Relaxed structures: TiS2

In TiS2, one Ti atom in 8 was replaced by Ce or Gd. All runs used one cell of 24 atoms, in which the atoms and the lattice relaxed.

TiS2 (I41/amd), relaxed in MS-B86bl (VASP):
{"group": "I4_1/amd", "origin": 2, "cell": {"a": 7.026, "c": 9.86}, "sites": [["S", "16h", 0, 0.0086, 0.7528], ["Ti", "8c", 0, 0, 0]]}

Ce substituting for Ti in TiS2 (I41/amd), 1 in 8, relaxed in PBEsol (our DFT code):
{"group": "P2/m", "cell": {"a": 7.138, "b": 6.815, "c": 9.835, "beta": 93.89}, "sites": [["Ce", "1a", 0, 0, 0], ["S", "2m", 0.0314, 0, 0.7273], ["S", "2m", 0.4924, 0, 0.2465], ["S", "2n", 0.028, 0.5, 0.7424], ["S", "2n", 0.4912, 0.5, 0.2559], ["S", "4o", 0.2504, 0.2566, 0.4945], ["S", "4o", 0.2746, 0.2602, 0.9841], ["Ti", "1d", 0.5, 0, 0], ["Ti", "1f", 0, 0.5, 0.5], ["Ti", "1h", 0.5, 0.5, 0.5], ["Ti", "4o", 0.269, 0.2493, 0.7378]]}

Ce substituting for Ti in TiS2 (I41/amd), 1 in 8, relaxed in r2SCAN (our DFT code):
{"group": "P2/m", "cell": {"a": 7.251, "b": 6.96, "c": 10.041, "beta": 93.44}, "sites": [["Ce", "1a", 0, 0, 0], ["S", "2m", 0.036, 0, 0.73], ["S", "2m", 0.4968, 0, 0.244], ["S", "2n", 0.0315, 0.5, 0.7401], ["S", "2n", 0.4959, 0.5, 0.2596], ["S", "4o", 0.2506, 0.2613, 0.4982], ["S", "4o", 0.2741, 0.2548, 0.982], ["Ti", "1d", 0.5, 0, 0], ["Ti", "1f", 0, 0.5, 0.5], ["Ti", "1h", 0.5, 0.5, 0.5], ["Ti", "4o", 0.2683, 0.249, 0.7384]]}

Ce substituting for Ti in TiS2 (I41/amd), 1 in 8, relaxed in HSE06 (our DFT code):
{"group": "P2/m", "cell": {"a": 7.22, "b": 6.95, "c": 10.032, "beta": 93.19}, "sites": [["Ce", "1a", 0, 0, 0], ["S", "2m", 0.0367, 0, 0.7313], ["S", "2m", 0.4973, 0, 0.2433], ["S", "2n", 0.0318, 0.5, 0.7399], ["S", "2n", 0.4965, 0.5, 0.2602], ["S", "4o", 0.2505, 0.2619, 0.4991], ["S", "4o", 0.2733, 0.2535, 0.9818], ["Ti", "1d", 0.5, 0, 0], ["Ti", "1f", 0, 0.5, 0.5], ["Ti", "1h", 0.5, 0.5, 0.5], ["Ti", "4o", 0.268, 0.2491, 0.7389]]}

Gd substituting for Ti in TiS2 (I41/amd), 1 in 8, spin-polarized, relaxed in PBEsol (our DFT code):
{"group": "P2/m", "cell": {"a": 7.09, "b": 6.787, "c": 9.87, "beta": 93.65}, "sites": [["Gd", "1a", 0, 0, 0], ["S", "2m", 0.0287, 0, 0.7261], ["S", "2m", 0.4913, 0, 0.2448], ["S", "2n", 0.0239, 0.5, 0.7433], ["S", "2n", 0.4906, 0.5, 0.2575], ["S", "4o", 0.2498, 0.2561, 0.4964], ["S", "4o", 0.2752, 0.2644, 0.9838], ["Ti", "1d", 0.5, 0, 0], ["Ti", "1f", 0, 0.5, 0.5], ["Ti", "1h", 0.5, 0.5, 0.5], ["Ti", "4o", 0.2655, 0.2483, 0.742]]}

Gd substituting for Ti in TiS2 (I41/amd), 1 in 8, spin-polarized, relaxed in r2SCAN (our DFT code):
{"group": "P2/m", "cell": {"a": 7.229, "b": 6.917, "c": 10.054, "beta": 93.52}, "sites": [["Gd", "1a", 0, 0, 0], ["S", "2m", 0.0334, 0, 0.7283], ["S", "2m", 0.4965, 0, 0.2432], ["S", "2n", 0.0276, 0.5, 0.7409], ["S", "2n", 0.4962, 0.5, 0.2603], ["S", "4o", 0.2502, 0.261, 0.4995], ["S", "4o", 0.2754, 0.259, 0.9822], ["Ti", "1d", 0.5, 0, 0], ["Ti", "1f", 0, 0.5, 0.5], ["Ti", "1h", 0.5, 0.5, 0.5], ["Ti", "4o", 0.265, 0.2481, 0.7434]]}

Gd substituting for Ti in TiS2 (I41/amd), 1 in 8, spin-polarized, relaxed in MS-B86bl (VASP):
{"group": "P2/m", "cell": {"a": 7.313, "b": 6.967, "c": 10.193, "beta": 93.73}, "sites": [["Gd", "1a", 0, 0, 0], ["S", "2m", 0.0352, 0, 0.7303], ["S", "2m", 0.4981, 0, 0.2415], ["S", "2n", 0.03, 0.5, 0.7389], ["S", "2n", 0.4987, 0.5, 0.2622], ["S", "4o", 0.2501, 0.263, 0.5012], ["S", "4o", 0.2749, 0.2562, 0.98], ["Ti", "1d", 0.5, 0, 0], ["Ti", "1f", 0, 0.5, 0.5], ["Ti", "1h", 0.5, 0.5, 0.5], ["Ti", "4o", 0.265, 0.2477, 0.7431]]}
